Relaxed structures: Pb6CdTe7

In Pb6CdTe7, every Te atom was replaced by S or Se. Each began in the structure of Pb6CdTe7, and the atoms and the lattice relaxed within its symmetry.

Pb6CdTe7 (I4/mmm), relaxed in r2SCAN-L (VASP):
{"group": "I4/mmm", "cell": {"a": 4.606, "c": 45.224}, "sites": [["Cd", "2b", 0, 0, 0.5], ["Pb", "4e", 0, 0, 0.069], ["Pb", "4e", 0, 0, 0.2135], ["Pb", "4e", 0, 0, 0.3585], ["Te", "2a", 0, 0, 0], ["Te", "4e", 0, 0, 0.1421], ["Te", "4e", 0, 0, 0.2867], ["Te", "4e", 0, 0, 0.4334]]}

Pb6CdTe7 (I4/mmm), relaxed in LC-ωPBE (our DFT code):
{"group": "I4/mmm", "cell": {"a": 4.55, "c": 44.624}, "sites": [["Cd", "2b", 0, 0, 0.5], ["Pb", "4e", 0, 0, 0.0681], ["Pb", "4e", 0, 0, 0.2128], ["Pb", "4e", 0, 0, 0.3581], ["Te", "2a", 0, 0, 0], ["Te", "4e", 0, 0, 0.1422], ["Te", "4e", 0, 0, 0.2871], ["Te", "4e", 0, 0, 0.4346]]}

Pb6CdS7 (I4/mmm), relaxed in HSE06 (our DFT code):
{"group": "I4/mmm", "cell": {"a": 4.198, "c": 41.378}, "sites": [["Cd", "2b", 0, 0, 0.5], ["Pb", "4e", 0, 0, 0.0663], ["Pb", "4e", 0, 0, 0.212], ["Pb", "4e", 0, 0, 0.3578], ["S", "2a", 0, 0, 0], ["S", "4e", 0, 0, 0.1439], ["S", "4e", 0, 0, 0.2896], ["S", "4e", 0, 0, 0.4373]]}

Pb6CdS7 (I4/mmm), relaxed in r2SCAN+rVV10 (our DFT code):
{"group": "I4/mmm", "cell": {"a": 4.176, "c": 40.997}, "sites": [["Cd", "2b", 0, 0, 0.5], ["Pb", "4e", 0, 0, 0.0674], ["Pb", "4e", 0, 0, 0.2131], ["Pb", "4e", 0, 0, 0.3586], ["S", "2a", 0, 0, 0], ["S", "4e", 0, 0, 0.1434], ["S", "4e", 0, 0, 0.2888], ["S", "4e", 0, 0, 0.4364]]}

Pb6CdS7 (I4/mmm), relaxed in r2SCAN-L (VASP):
{"group": "I4/mmm", "cell": {"a": 4.206, "c": 41.303}, "sites": [["Cd", "2b", 0, 0, 0.5], ["Pb", "4e", 0, 0, 0.0671], ["Pb", "4e", 0, 0, 0.2127], ["Pb", "4e", 0, 0, 0.3583], ["S", "2a", 0, 0, 0], ["S", "4e", 0, 0, 0.1435], ["S", "4e", 0, 0, 0.2889], ["S", "4e", 0, 0, 0.4365]]}

Pb6CdS7 (I4/mmm), relaxed in LC-ωPBE (our DFT code):
{"group": "I4/mmm", "cell": {"a": 4.183, "c": 41.716}, "sites": [["Cd", "2b", 0, 0, 0.5], ["Pb", "4e", 0, 0, 0.0643], ["Pb", "4e", 0, 0, 0.2104], ["Pb", "4e", 0, 0, 0.3576], ["S", "2a", 0, 0, 0], ["S", "4e", 0, 0, 0.1457], ["S", "4e", 0, 0, 0.2928], ["S", "4e", 0, 0, 0.4397]]}

Pb6CdSe7 (I4/mmm), relaxed in HSE06 (our DFT code):
{"group": "I4/mmm", "cell": {"a": 4.339, "c": 42.602}, "sites": [["Cd", "2b", 0, 0, 0.5], ["Pb", "4e", 0, 0, 0.0677], ["Pb", "4e", 0, 0, 0.2128], ["Pb", "4e", 0, 0, 0.3581], ["Se", "2a", 0, 0, 0], ["Se", "4e", 0, 0, 0.1426], ["Se", "4e", 0, 0, 0.2877], ["Se", "4e", 0, 0, 0.4352]]}

Pb6CdSe7 (I4/mmm), relaxed in r2SCAN+rVV10 (our DFT code):
{"group": "I4/mmm", "cell": {"a": 4.316, "c": 42.324}, "sites": [["Cd", "2b", 0, 0, 0.5], ["Pb", "4e", 0, 0, 0.0683], ["Pb", "4e", 0, 0, 0.2134], ["Pb", "4e", 0, 0, 0.3587], ["Se", "2a", 0, 0, 0], ["Se", "4e", 0, 0, 0.1424], ["Se", "4e", 0, 0, 0.2874], ["Se", "4e", 0, 0, 0.4348]]}

Pb6CdSe7 (I4/mmm), relaxed in r2SCAN-L (VASP):
{"group": "I4/mmm", "cell": {"a": 4.357, "c": 42.73}, "sites": [["Cd", "2b", 0, 0, 0.5], ["Pb", "4e", 0, 0, 0.068], ["Pb", "4e", 0, 0, 0.2132], ["Pb", "4e", 0, 0, 0.3585], ["Se", "2a", 0, 0, 0], ["Se", "4e", 0, 0, 0.1426], ["Se", "4e", 0, 0, 0.2876], ["Se", "4e", 0, 0, 0.4349]]}

Pb6CdSe7 (I4/mmm), relaxed in LC-ωPBE (our DFT code):
{"group": "I4/mmm", "cell": {"a": 4.318, "c": 42.436}, "sites": [["Cd", "2b", 0, 0, 0.5], ["Pb", "4e", 0, 0, 0.0664], ["Pb", "4e", 0, 0, 0.2117], ["Pb", "4e", 0, 0, 0.3575], ["Se", "2a", 0, 0, 0], ["Se", "4e", 0, 0, 0.1434], ["Se", "4e", 0, 0, 0.2889], ["Se", "4e", 0, 0, 0.4368]]}
